Relaxed structures: MgZnGe3O8

The amount of Sb in MgZnGe3O8 was varied, by putting it in place of one Ge atom (site 1 of 2) in cells of 52 and 26 atoms. In each cell the atoms and the lattice relaxed.

MgZnGe3O8 (Cm), relaxed in PBEsol:
{"group": "Cm", "cell": {"a": 9.86, "b": 5.707, "c": 4.925, "beta": 101.89}, "sites": [["Ge", "2a", 0.0012, 0, 0.9993], ["Ge", "4b", 0, 0.2586, 0.5002], ["Mg", "2a", 0.2115, 0.5, 0.1], ["O", "2a", 0.0999, 0, 0.3687], ["O", "2a", 0.1049, 0.5, 0.3986], ["O", "2a", 0.3926, 0, 0.5989], ["O", "2a", 0.3989, 0.5, 0.6306], ["O", "4b", 0.1138, 0.2272, 0.8672], ["O", "4b", 0.385, 0.2748, 0.1337], ["Zn", "2a", 0.2933, 0, 0.9016]]}

Sb substituting for Ge (site 1 of 2) in MgZnGe3O8 (Cm), 8.33% Sb, relaxed in r2SCAN:
52
Lattice="1.4204 -5.7057 -4.7824 -1.4204 -5.7057 4.7824 -9.8946 0 -0.6863" pbc="T T T"
Mg -1.661 -5.706 -4.453
O -8.062 -5.706 -3.468
O -3.084 -5.706 -3.108
Ge -4.247 -7.086 -2.717
Ge -4.247 -4.325 -2.717
Ge 0.662 -7.199 -2.316
O -5.431 -5.706 -2.331
Ge 0.662 -4.213 -2.316
O -5.403 -8.56 -2.183
O -5.403 -2.852 -2.183
O -0.465 -8.614 -1.944
O -0.465 -2.798 -1.944
O -0.496 -5.706 -1.792
O -8.447 -10.061 -1.354
O -8.447 -1.35 -1.354
O -8.605 -7.014 -1.213
O -8.605 -4.397 -1.213
Zn -6.852 -5.706 -0.98
O -3.666 -9.868 -0.905
O -3.65 -7.27 -0.886
O -3.65 -4.141 -0.886
O -3.666 -1.543 -0.905
Ge -9.882 -5.706 -0.691
Zn -1.932 -8.557 -0.629
Zn -1.932 -2.854 -0.629
Ge -4.938 -8.565 -0.343
Ge -4.938 -2.846 -0.343
Mg -7.921 -8.551 -0.052
Mg -7.921 -2.86 -0.052
O -6.254 -9.848 0.228
O -6.255 -7.28 0.208
O -6.255 -4.131 0.208
O -6.254 -1.563 0.228
Mg -2.994 -5.706 0.314
O -1.302 -6.999 0.527
O -1.302 -4.413 0.527
O -1.467 -10.077 0.665
O -1.467 -1.334 0.665
O -9.402 -5.706 1.099
O -9.446 -8.616 1.234
O -9.446 -2.795 1.234
O -4.501 -8.561 1.498
O -4.501 -2.851 1.498
Ge -10.554 -7.199 1.624
O -4.479 -5.706 1.638
Ge -10.554 -4.212 1.624
Ge -5.648 -7.084 2.039
Ge -5.648 -4.327 2.039
O -6.835 -5.706 2.405
O -1.836 -5.706 2.77
Zn -8.184 -5.706 3.794
Sb -11.3 -5.706 4.091

Sb substituting for Ge (site 1 of 2) in MgZnGe3O8 (Cm), 8.33% Sb, relaxed in PBEsol:
52
Lattice="1.4241 -5.725 -4.7973 -1.4241 -5.725 4.7973 -9.9085 0 -0.685" pbc="T T T"
Mg -1.663 -5.725 -4.471
O -8.056 -5.725 -3.483
O -3.082 -5.725 -3.114
Ge -4.252 -7.111 -2.725
Ge -4.252 -4.339 -2.725
Ge 0.667 -7.221 -2.324
O -5.445 -5.725 -2.337
Ge 0.667 -4.229 -2.324
O -5.42 -8.589 -2.192
O -5.42 -2.861 -2.192
O -0.475 -8.638 -1.954
O -0.475 -2.812 -1.954
O -0.501 -5.725 -1.807
O -8.461 -10.1 -1.343
O -8.461 -1.35 -1.343
O -8.607 -7.035 -1.211
O -8.607 -4.415 -1.211
Zn -6.852 -5.725 -0.974
O -3.66 -9.898 -0.905
O -3.646 -7.296 -0.886
O -3.646 -4.154 -0.886
O -3.66 -1.552 -0.905
Ge -9.894 -5.725 -0.69
Zn -1.932 -8.585 -0.632
Zn -1.932 -2.865 -0.632
Ge -4.943 -8.594 -0.343
Ge -4.943 -2.856 -0.343
Mg -7.933 -8.579 -0.045
Mg -7.933 -2.871 -0.045
O -6.27 -9.882 0.226
O -6.271 -7.303 0.208
O -6.271 -4.147 0.208
O -6.27 -1.568 0.226
Mg -3.002 -5.725 0.312
O -1.313 -7.023 0.525
O -1.313 -4.427 0.525
O -1.462 -10.113 0.654
O -1.462 -1.337 0.654
O -9.415 -5.725 1.114
O -9.456 -8.641 1.25
O -9.456 -2.809 1.25
O -4.501 -8.59 1.504
O -4.501 -2.86 1.504
Ge -10.576 -7.222 1.634
O -4.485 -5.725 1.647
Ge -10.576 -4.228 1.634
Ge -5.658 -7.11 2.048
Ge -5.658 -4.34 2.048
O -6.855 -5.725 2.416
O -1.859 -5.725 2.787
Zn -8.191 -5.725 3.817
Sb -11.316 -5.725 4.107

Sb substituting for Ge (site 1 of 2) in MgZnGe3O8 (Cm), 16.7% Sb, relaxed in r2SCAN:
26
Lattice="0 -5.7253 0 -3.509 2.8627 -5.1442 6.4817 2.8627 -4.557" pbc="T T T"
O 3.376 0 -7.665
O 3.381 2.863 -7.686
Ge 2.198 1.493 -7.202
Ge 2.198 4.232 -7.202
O 1.031 2.863 -6.809
O 1.034 0 -6.676
O -2.073 -1.499 -5.819
O -2.073 1.499 -5.819
Zn -0.384 2.863 -5.494
O 2.787 -1.31 -5.39
O 2.787 1.31 -5.39
Zn 4.55 0 -5.209
Sb -3.495 2.863 -5.146
Ge 1.498 0 -4.855
Mg -1.524 0 -4.476
O 0.166 -1.294 -4.306
O 0.166 1.294 -4.306
Mg 3.4 -2.863 -4.185
O 5.031 -1.515 -3.883
O 5.031 1.515 -3.883
O 1.93 0 -3.031
O 1.92 -2.863 -2.916
Ge 0.775 -4.232 -2.498
Ge 0.775 -1.493 -2.498
O -0.427 -2.863 -2.024
O -0.407 0 -2.041

Sb substituting for Ge (site 1 of 2) in MgZnGe3O8 (Cm), 16.7% Sb, relaxed in PBEsol:
26
Lattice="0 -5.7415 0 -3.5141 2.8708 -5.1584 6.4824 2.8708 -4.5636" pbc="T T T"
O 3.389 0 -7.691
O 3.382 2.871 -7.703
Ge 2.196 1.496 -7.22
Ge 2.196 4.245 -7.22
O 1.015 2.871 -6.833
O 1.023 0 -6.7
O -2.074 -1.509 -5.822
O -2.074 1.509 -5.822
Zn -0.38 2.871 -5.498
O 2.795 -1.312 -5.402
O 2.795 1.312 -5.402
Zn 4.551 0 -5.218
Sb -3.498 2.871 -5.161
Ge 1.497 0 -4.866
Mg -1.531 0 -4.483
O 0.155 -1.298 -4.317
O 0.155 1.298 -4.317
Mg 3.399 -2.871 -4.195
O 5.032 -1.522 -3.903
O 5.032 1.522 -3.903
O 1.935 0 -3.032
O 1.923 -2.871 -2.913
Ge 0.771 -4.246 -2.5
Ge 0.771 -1.496 -2.5
O -0.437 -2.871 -2.022
O -0.426 0 -2.04
